YLuAl2O6 (R3)

YLuAl2O6 was modelled from InAlO3 (R3c; itself made from In2O3 by substitution) by replacing In by Bi, then replacing 50% of the Bi by Lu in an ordered pattern, then replacing Bi by Y.

How was it computed?
Structure relaxed by PBE in the program VASP. Also run on that structure: the hybrid HSE06@PBE (GPAW). Relaxed separately: the machine-learned potential MACE-MPA-0.

Computing times, on virtual CPUs of a shared server
Method | k-points | One run
PBE (VASP) | 6×6×6 | not given
SCAN (VASP) | 6×6×6 | not given
HSE06@PBE (GPAW) | 3×3×3 | 2.3 min on 2 CPUs
MACE-MPA-0 | n/a | under 1 s on 1 CPU
One run is the wall time to compute the 10-atom cell from scratch, at fixed geometry with those k-points, plus any analysis of its bands, orbitals and charges, which differs between methods.

Where are the atoms?
The crystal is trigonal (R3). Its primitive cell in JSON:
{"lattice_angstrom": [[2.6434, -1.5262, -4.2867], [-2.6434, -1.5262, -4.2867], [0.0, 3.0524, -4.2867]], "species": ["O", "O", "O", "O", "O", "O", "Al", "Al", "Lu", "Y"], "fractional": [[0.5877, 0.1765, 0.0203], [0.0203, 0.5877, 0.1765], [0.1765, 0.0203, 0.5877], [0.5147, 0.6817, 0.0914], [0.6817, 0.0914, 0.5147], [0.0914, 0.5147, 0.6817], [0.3512, 0.3512, 0.3512], [0.8506, 0.8506, 0.8506], [0.1158, 0.1158, 0.1158], [0.6101, 0.6101, 0.6101]]}

What does the calculation predict?
Method | Band gap (eV) | Formation energy (eV/atom) | Volume per atom (Å³) | Bulk modulus (GPa)
PBE | 5.27 | −3.271 | 10.38 | n/a
HSE06@PBE | 7.08 | n/a | n/a | n/a
MACE-MPA-0 | n/a | −3.448 | 10.25 | 143

In PBE the gap is direct; the valence edge is mainly O p.

What is known of its stability?
At 0 K, MACE-MPA-0 finds no imaginary vibration in a supercell of 80 atoms.